Relaxed structures: HfTa4Nb2C7

The amount of P in HfTa4Nb2C7 was varied, by putting it in place of one C atom (site 2 of 7) in cells of 42 and 14 atoms. In each cell the atoms and the lattice relaxed.

HfTa4Nb2C7 (R3m), relaxed in PBEsol:
{"group": "R3m", "cell": {"a": 3.158, "c": 54.117}, "sites": [["C", "3a", 0, 0, 0.0719], ["C", "3a", 0, 0, 0.2142], ["C", "3a", 0, 0, 0.3585], ["C", "3a", 0, 0, 0.4997], ["C", "3a", 0, 0, 0.6415], ["C", "3a", 0, 0, 0.7865], ["C", "3a", 0, 0, 0.9277], ["Hf", "3a", 0, 0, 0.9999], ["Nb", "3a", 0, 0, 0.4289], ["Nb", "3a", 0, 0, 0.857], ["Ta", "3a", 0, 0, 0.1432], ["Ta", "3a", 0, 0, 0.2847], ["Ta", "3a", 0, 0, 0.5709], ["Ta", "3a", 0, 0, 0.7155]]}

P substituting for C (site 2 of 7) in HfTa4Nb2C7 (R3m), 4.76% P, relaxed in PBEsol:
42
Lattice="-4.7699 2.7539 0.0005 0.0003 5.5084 0.0003 1.5914 -0.9188 -18.1757" pbc="T T T"
C -1.566 0.93 -16.872
C 0.002 3.646 -16.872
C -3.201 3.684 -16.871
Ta -1.719 2.828 -15.629
Ta 0.001 5.357 -15.631
Ta -3.049 5.583 -15.631
P 0.002 1.835 -14.217
C -1.589 4.591 -14.239
C -3.18 7.344 -14.239
Ta -3.032 3.587 -12.837
Ta 0.001 3.84 -12.837
Ta -1.735 6.342 -12.837
C 0.001 0.048 -11.612
C -1.547 2.73 -11.611
C -3.22 5.483 -11.611
Nb -0.001 1.837 -10.374
Nb -3.178 1.836 -10.294
Nb -1.588 4.589 -10.294
C -3.176 3.67 -9.023
C 0.002 3.676 -9.023
C -1.592 6.423 -9.023
Ta 0 0.006 -7.769
Ta -1.583 2.75 -7.767
Ta -3.186 5.505 -7.769
C 0.002 1.835 -6.518
C -1.589 4.591 -6.517
C -3.18 7.343 -6.517
Nb -1.589 0.919 -5.215
Nb -3.179 3.671 -5.215
Nb 0 3.671 -5.215
C 0 0.001 -3.94
C -1.588 2.753 -3.937
C -3.181 5.507 -3.939
Ta -3.174 1.839 -2.69
Ta -0.006 1.84 -2.686
Ta -1.59 4.584 -2.69
C -3.184 3.675 -1.424
C 0.003 3.673 -1.424
C -1.589 6.424 -1.424
Hf 0.001 0 -0.077
Hf -3.179 5.508 -0.077
Hf -1.59 2.754 -0.027

P substituting for C (site 2 of 7) in HfTa4Nb2C7 (R3m), 14.3% P, relaxed in PBEsol:
14
Lattice="1.5884 -2.7513 0 -1.5884 -2.7513 0 0 1.8342 -18.9368" pbc="T T T"
C 0 -1.834 -17.827
Ta 0 0 -16.681
P 0 -3.668 -14.835
Ta 0 -1.834 -12.972
C 0 0 -11.853
Nb 0 -3.668 -10.57
C 0 -1.834 -9.248
Ta 0 0 -7.971
C 0 -3.668 -6.742
Nb 0 -1.834 -5.446
C 0 0 -4.146
Ta 0 -3.668 -2.891
C 0 -1.834 -1.646
Hf 0 0 -0.261
